Crystal record: Cd5MgSTe5 (P3m1)

Cd5MgSTe5 was modelled from Cd5ZnSTe5 (P3m1; itself made from CdTe by substitution) by replacing Zn by Mg.

Method
Our DFT code relaxed the cell in r2SCAN, with our DFT code's soft PAW datasets, plane waves to 500 eV, Gaussian smearing of 0.02 eV. That geometry also served for the hybrid HSE06 (VASP).

Computing times, on virtual CPUs of a shared AMD EPYC server
Method | k-points | One run
r2SCAN (our DFT code) | 6×6×1 | 78 s on 1 CPU
GLLB-SC (GPAW) | 6×6×1 | not given
TM (VASP) | 6×6×1 | not given
HSE06 (VASP) | 4×4×1 | not given
One run is the wall time to compute the 12-atom cell from scratch, at fixed geometry with those k-points, plus any analysis of its bands, orbitals and charges, which differs between methods.

In a related crystal, the mean lattice thermal conductivity at 300 K still moved with a new fit of force constants to other supercells, with denser k-meshes, and a denser mesh of phonons. Spin-orbit coupling is left out of the properties listed below, though the crystal holds Te. The formation energy's elemental references include the S8 molecule. For the thermal conductivity, force constants were fitted to randomly displaced supercells, with k-meshes of their own, for the phonons' Boltzmann equation with three-phonon, four-phonon and isotope scattering. The crystal is perfect, ordered and at its 0 K volume, and conduction and scattering by electrons are left out. With r2SCAN or PBEsol, half of about 90 measured crystals came within a fifth and nine in ten within a factor of 2, not counting the softest and most anharmonic, for which no value is given. A random alloy can conduct several times less than an ordered one, and tens of times less if its masses differ widely. A learned potential lacks long-range dipole forces, and is typically 10 to 25% from DFT.

Structure
The crystal is trigonal (P3m1). Its primitive cell in extended XYZ format, in Å:
12
Lattice="4.5477 0 0 -2.2739 3.9384 0 0 0 22.3029" pbc="T T T"
S 2.274 1.313 13.964
Mg 0 2.626 7.586
Cd 0 2.626 22.268
Cd 2.274 1.313 3.821
Cd 2.274 1.313 11.421
Cd 0 2.626 14.562
Cd 2.274 1.313 18.415
Te 0 2.626 2.801
Te 2.274 1.313 6.659
Te 0 2.626 10.39
Te 0 2.626 17.406
Te 2.274 1.313 21.252

Properties
Property | r2SCAN | HSE06
Band gap (eV) | 0.93 | 1.32
Formation energy (eV/atom) | −0.664 | n/a
Volume per atom (Å³) | 33.29 | n/a
Mean lattice thermal conductivity at 300 K (W/(m K)) | 3.35 | n/a

In r2SCAN the gap is direct; the valence edge is mainly Te p. Local-orbital PBEsol in the program GPAW disagrees on the band gap, giving 0.43 eV. PBEsol in our DFT code disagrees on the band gap, giving 0.46 eV.

Stability
At 0 K, r2SCAN finds no imaginary vibration at the zone centre.